Tetragonal TbGdNi2B8 from first principles

The starting structure is that of TbNiB4 (I4/mmm), with the Tb on one of its sites replaced by Gd.

VASP relaxed the atoms and the lattice in PBE+U, with PBE PAW potentials (B, Ni_pv, Gd, Tb_3), a 520 eV cutoff, Gaussian smearing of 0.1 eV, U = 6 eV on Gd f and 5×5×5 k-points along the computed cell's own vectors. The spins are collinear and spin–orbit coupling is left out, so no moment has an orbital part. An atom's moment is the part within a sphere round it, so the atoms' moments needn't add up to the cell's. In a test, a search of spin orders like the one below ended with antiparallel spins for three in four known antiferromagnets, and with parallel ones for seven in eight ferromagnets.

Computing times, on virtual CPUs of a shared Intel Xeon server
Method | k-points | Work | Runs | Total CPU time
PBE+U (VASP) | 5×5×5 | 1 cell of 24 atoms, relaxed | 4 | 3.6 h
A total includes any relaxation, mostly from another method's geometry, and further runs for band edges, spin states, other properties or references, whose cells and meshes can differ.

The 4f electrons of Tb are frozen in the core, as in Tb³⁺, so no computed moment includes theirs. By Hund's rules the free ion has 9 μB, from spin and orbit together, and a crystal's field can lower that. The PBE+U formation energy is against the pure elements, each relaxed by the same method, and has no fitted corrections. In a test on known compounds, such values lay typically 0.05 eV per atom from measured enthalpies, and over 0.18 in one case of ten. It doesn't show whether the crystal is stable against other compounds.

The crystal is tetragonal (I4/mmm). Its 24-atom cell in JSON:
{"lattice_angstrom": [[-3.7802, 3.7802, 4.2717], [3.7802, -3.7802, 4.2717], [3.7802, 3.7802, -4.2717]], "species": ["B", "B", "B", "B", "B", "B", "B", "B", "B", "B", "B", "B", "B", "B", "B", "B", "Ni", "Ni", "Ni", "Ni", "Gd", "Gd", "Tb", "Tb"], "fractional": [[0.1118, 0.2762, 0.388], [0.8882, 0.7238, 0.612], [0.8882, 0.2762, 0.1643], [0.1118, 0.7238, 0.8357], [0.7238, 0.8882, 0.612], [0.2762, 0.1118, 0.388], [0.7238, 0.1118, 0.8357], [0.2762, 0.8882, 0.1643], [0.4187, 0.4187, 0.5325], [0.8862, 0.8862, 0.4675], [0.5813, 0.1138, 0.0], [0.1138, 0.5813, 0.0], [0.5813, 0.5813, 0.4675], [0.1138, 0.1138, 0.5325], [0.8862, 0.4187, 0.0], [0.4187, 0.8862, 0.0], [0.5, 0.2712, 0.7712], [0.5, 0.7288, 0.2288], [0.7288, 0.5, 0.2288], [0.2712, 0.5, 0.7712], [0.2035, 0.2035, 0.0], [0.7965, 0.7965, 0.0], [0.75, 0.25, 0.5], [0.25, 0.75, 0.5]]}

Spin moments in μB, without the 4f electrons of Tb, in the same order of atoms:
PBE+U: −0.01 −0.01 −0.01 −0.01 −0.01 −0.01 −0.01 −0.01 0.00 0.00 0.00 0.00 0.00 0.00 0.00 0.00 0.04 0.04 0.04 0.04 6.89 6.89 0.01 0.01

Net spin moment of the 24-atom cell, without the 4f electrons of Tb: PBE+U gives 14.48 μB
Formation energy: PBE+U gives −0.567 eV/atom
Volume: PBE+U gives 10.17 Å³ per atom

In PBE+U the state given has parallel spins, and no gap or one of under 0.1 eV. Its spins started with sizes of 1.5 μB on Ni and 7 μB on Gd. The crystal was first relaxed from a start with the spin of Gd opposed to those of the 3d metals, and two other patterns of signs were then tried at that geometry. The first state is the one given. The nearest other had antiparallel spins that cancel, and lay 6 meV per atom of Gd above it. So small a difference leaves the true order open. The relaxation kept the symmetry of the atoms and their starting spins. Any distortions of under 0.02 Å were then averaged out.